Relaxed structures: NiMn2Te4

In NiMn2Te4, every Te atom was replaced by S or Se. Each began in the structure of NiMn2Te4, and the atoms and the lattice relaxed within its symmetry.

NiMn2S4 (Fd-3m), spin-polarized, relaxed in PBE (Quantum ESPRESSO):
{"group": "Fd-3m", "origin": 2, "cell": {"a": 9.607}, "sites": [["Mn", "16d", 0, 0, 0.5], ["Ni", "8a", 0.125, 0.125, 0.125], ["S", "32e", 0.0059, 0.0059, 0.7441]]}
